Relaxed structures: FeCoAl2

The amount of Hg in strained FeCoAl2 was varied, by putting it in place of one Al atom in cells of 40, 16 and 8 atoms. In each cell the atoms and the lattice normal to the strained plane relaxed.

FeCoAl2 (P4/mmm), under +2.25% of biaxial strain in the (001) plane, spin-polarized, relaxed in PBEsol (our DFT code):
{"group": "P4/mmm", "cell": {"a": 2.894, "c": 5.576}, "sites": [["Al", "2g", 0, 0, 0.2516], ["Co", "1c", 0.5, 0.5, 0], ["Fe", "1d", 0.5, 0.5, 0.5]]}

FeCoAl2 (P4/mmm), under +2.25% of biaxial strain in the (001) plane, spin-polarized, relaxed in AM05 (VASP):
{"group": "P4/mmm", "cell": {"a": 2.894, "c": 5.576}, "sites": [["Al", "2g", 0, 0, 0.2514], ["Co", "1c", 0.5, 0.5, 0], ["Fe", "1d", 0.5, 0.5, 0.5]]}

FeCoAl2 (P4/mmm), under +2.25% of biaxial strain in the (001) plane, spin-polarized, relaxed in TM (VASP):
{"group": "P4/mmm", "cell": {"a": 2.894, "c": 5.569}, "sites": [["Al", "2g", 0, 0, 0.252], ["Co", "1c", 0.5, 0.5, 0], ["Fe", "1d", 0.5, 0.5, 0.5]]}

Hg substituting for Al in FeCoAl2 (P4/mmm), under +2.25% of biaxial strain in the (001) plane, 5% Hg, spin-polarized, relaxed in PBEsol (our DFT code):
{"group": "I4", "cell": {"a": 9.153, "c": 11.249}, "sites": [["Al", "2a", 0, 0, 0.1266], ["Al", "2a", 0, 0, 0.3729], ["Al", "2a", 0, 0, 0.8766], ["Al", "8c", 0.0964, 0.7017, 0.1261], ["Al", "8c", 0.0972, 0.7006, 0.3749], ["Al", "8c", 0.0985, 0.6995, 0.8742], ["Al", "8c", 0.1015, 0.6963, 0.6253], ["Co", "4b", 0, 0.5, 0.4999], ["Co", "8c", 0.101, 0.199, 0.9992], ["Co", "8c", 0.1046, 0.2084, 0.4984], ["Fe", "4b", 0, 0.5, 0.2502], ["Fe", "8c", 0.1021, 0.1994, 0.2506], ["Fe", "8c", 0.1022, 0.2046, 0.7517], ["Hg", "2a", 0, 0, 0.6219]]}

Hg substituting for Al in FeCoAl2 (P4/mmm), under +2.25% of biaxial strain in the (001) plane, 12.5% Hg, spin-polarized, relaxed in PBEsol (our DFT code):
{"group": "I4mm", "cell": {"a": 5.789, "c": 11.413}, "sites": [["Al", "2a", 0, 0, 0.1268], ["Al", "2a", 0, 0, 0.6217], ["Al", "2a", 0, 0, 0.8745], ["Al", "4b", 0, 0.5, 0.1249], ["Al", "4b", 0, 0.5, 0.3749], ["Co", "8c", 0.2414, 0.2414, 0.0029], ["Fe", "8c", 0.2432, 0.2432, 0.7473], ["Hg", "2a", 0, 0, 0.3764]]}

Hg substituting for Al in FeCoAl2 (P4/mmm), under +2.25% of biaxial strain in the (001) plane, 12.5% Hg, spin-polarized, relaxed in r2SCAN (our DFT code) (doubtful):
{"group": "I4mm", "cell": {"a": 5.789, "c": 12.262}, "sites": [["Al", "2a", 0, 0, 0.1198], ["Al", "2a", 0, 0, 0.6054], ["Al", "2a", 0, 0, 0.8927], ["Al", "4b", 0, 0.5, 0.1148], ["Al", "4b", 0, 0.5, 0.388], ["Co", "8c", 0.2448, 0.2448, 0.0044], ["Fe", "8c", 0.2283, 0.2283, 0.7475], ["Hg", "2a", 0, 0, 0.3689]]}

Hg substituting for Al in FeCoAl2 (P4/mmm), under +2.25% of biaxial strain in the (001) plane, 25% Hg, spin-polarized, relaxed in PBEsol (our DFT code):
8
Lattice="2.8943 -2.8943 0 2.8943 2.8943 0 -2.8943 0 5.929" pbc="T T T"
Co 1.447 -1.447 0.103
Co 1.447 1.447 0.103
Al 0 0 1.434
Al 2.894 0 1.481
Fe 1.447 -1.447 2.874
Fe 1.447 1.447 2.874
Hg 0 0 4.458
Al 2.894 0 4.459

Hg substituting for Al in FeCoAl2 (P4/mmm), under +2.25% of biaxial strain in the (001) plane, 25% Hg, spin-polarized, relaxed in AM05 (VASP):
8
Lattice="2.8943 -2.8943 0 2.8943 2.8943 0 -2.8943 0 5.9382" pbc="T T T"
Co 1.447 -1.447 0.106
Co 1.447 1.447 0.106
Al 0 0 1.435
Al 2.894 0 1.48
Fe 1.447 -1.447 2.876
Fe 1.447 1.447 2.876
Hg 0 0 4.465
Al 2.894 0 4.47

Hg substituting for Al in FeCoAl2 (P4/mmm), under +2.25% of biaxial strain in the (001) plane, 25% Hg, spin-polarized, relaxed in r2SCAN (our DFT code) (doubtful):
8
Lattice="2.8943 -2.8943 0 2.8943 2.8943 0 -2.8943 0 6.4121" pbc="T T T"
Co 1.447 -1.447 0.136
Co 1.447 1.447 0.136
Al 0 0 1.443
Al 2.894 0 1.45
Fe 1.447 -1.447 3.093
Fe 1.447 1.447 3.093
Hg 0 0 4.854
Al 2.894 0 5.031

Hg substituting for Al in FeCoAl2 (P4/mmm), under +2.25% of biaxial strain in the (001) plane, 25% Hg, spin-polarized, relaxed in TM (VASP) (doubtful):
8
Lattice="2.8943 -2.8943 0 2.8943 2.8943 0 -2.8943 0 6.2312" pbc="T T T"
Co 1.447 -1.447 0.121
Co 1.447 1.447 0.121
Al 0 0 1.443
Al 2.894 0 1.474
Fe 1.447 -1.447 3.02
Fe 1.447 1.447 3.02
Hg 0 0 4.698
Al 2.894 0 4.796
